Relaxed structures: Si4GeC3

One point defect at a time was put into Si4GeC3: Si vacancy; C vacancy; C interstitial. The perfect cell has 32 atoms. Its lattice was held, and the atoms relaxed.

A neutral Si vacancy in Si4GeC3 (P-43m), 32-atom cell, relaxed in PBE (VASP):
{"group": "R3m", "cell": {"a": 13.251, "c": 8.115}, "sites": [["C", "9b", 0.0852, 0.1704, 0.9288], ["C", "9b", 0.1616, 0.0808, 0.588], ["C", "18c", 0.0023, 0.2476, 0.2556], ["Ge", "3a", 0, 0, 0.0363], ["Ge", "9b", 0.1671, 0.3343, 0.5903], ["Si", "9b", 0.0751, 0.1501, 0.6859], ["Si", "9b", 0.1672, 0.3345, 0.3123], ["Si", "9b", 0.1837, 0.0919, 0.3483], ["Si", "18c", 0.0193, 0.2606, 0.0154]]}

A neutral C vacancy in Si4GeC3 (P-43m), 32-atom cell, relaxed in PBE (VASP):
{"group": "I-42m", "cell": {"a": 9.37, "c": 9.37}, "sites": [["C", "2a", 0, 0, 0], ["C", "4c", 0, 0.5, 0], ["C", "16j", 0.0009, 0.256, 0.2317], ["Ge", "8i", 0.2199, 0.2199, 0.5022], ["Si", "8i", 0.0982, 0.0982, 0.6759], ["Si", "8i", 0.1264, 0.1264, 0.1226], ["Si", "16j", 0.1081, 0.3825, 0.3668]]}

A neutral C interstitial in Si4GeC3 (P-43m), 32-atom cell, relaxed in PBE (VASP):
{"group": "I-42m", "cell": {"a": 9.37, "c": 9.37}, "sites": [["C", "2a", 0, 0, 0], ["C", "4c", 0, 0.5, 0], ["C", "4e", 0, 0, 0.426], ["C", "16j", 0.0009, 0.2572, 0.7645], ["Ge", "8i", 0.2377, 0.2377, 0.4986], ["Si", "8i", 0.1189, 0.1189, 0.1264], ["Si", "8i", 0.1222, 0.8778, 0.3294], ["Si", "16j", 0.1064, 0.3844, 0.3666]]}
